Computed properties of ZrCoSi (P63mc)

This crystal was built from ZrPdSi (Pnma) by relaxing it anew from a structure of space group P63mc, then replacing Pd by Co.

We optimised the atoms and lattice with plane-wave r2SCAN in VASP, keeping the symmetry. We then ran RPA@r2SCAN (VASP) on the result. For comparison we relaxed it with PBEsol (VASP).

Computing times, on virtual CPUs of a shared Intel Xeon server
Method | k-points | One run
r2SCAN (VASP) | 10×10×6 | not given
r2SCAN (GPAW) | 10×10×6 | 6.6 min on 2 CPUs
PBEsol (VASP) | 10×10×6 | not given
TASK (VASP) | 10×10×6 | not given
RPA@r2SCAN (VASP) | n/a | not given
PBEsol+DMFT (w2dynamics) | 14×14×8 | not given
One run is the wall time to compute the 6-atom cell from scratch, at fixed geometry with those k-points, plus any analysis of its bands, orbitals and charges, which differs between methods. The RPA's time for a cell covers about twenty starts of its program, on the primitive cell and several k-meshes, which count as one run. DMFT's k-points and times are for primitive cells, which can have fewer atoms, and one run covers its bands and all the iterations of its loop.

A machine-learned potential finds that this structure, once disturbed, distorts and gains at least 121 meV per atom. The properties listed below are for a state with no moment on Co. The RPA's numerical error is about 5 meV per atom in a crystal with a clear gap and 15 in one without, or at times three times that, so it doesn't resolve smaller differences. Its formation energies count from magnetic elements whose own energies can be 0.1 to 0.2 eV per atom off. The density of states is a broadened average over interpolated bands, and can be 20% or more from the value at the Fermi level itself.

Method | Formation energy (eV/atom) | Volume per atom (Å³) | Density of states at E_F (states/eV per atom)
r2SCAN | −0.710 | 15.01 | 0.77
PBEsol | −0.817 | 14.74 | 0.87
RPA@r2SCAN | −0.688 | n/a | n/a

It has no band gap in r2SCAN, and the states at the Fermi level are mainly Co d. Dynamical mean-field theory (PBEsol+DMFT in w2dynamics; U = 7.3 eV and J = 0.88 eV on Co d) describes the paramagnet at 600 K. Such results depend on U and J. The paramagnet is a Fermi liquid. It has a mass enhancement of 1.3 and no large unscreened d moment.

At 0 K, the machine-learned potential PET-OMat-S finds it unstable, with imaginary vibration in a supercell of 48 atoms (down to 97i cm⁻¹).

The crystal is hexagonal (P63mc). Its primitive cell in JSON:
{"lattice_angstrom": [[3.981, 0.0, 0.0], [-1.9905, 3.4476, 0.0], [0.0, 0.0, 6.56]], "species": ["Si", "Si", "Zr", "Zr", "Co", "Co"], "fractional": [[0.3333, 0.6667, 0.7677], [0.6667, 0.3333, 0.2677], [0.0, 0.0, 0.0015], [0.0, 0.0, 0.5015], [0.3333, 0.6667, 0.1977], [0.6667, 0.3333, 0.6977]]}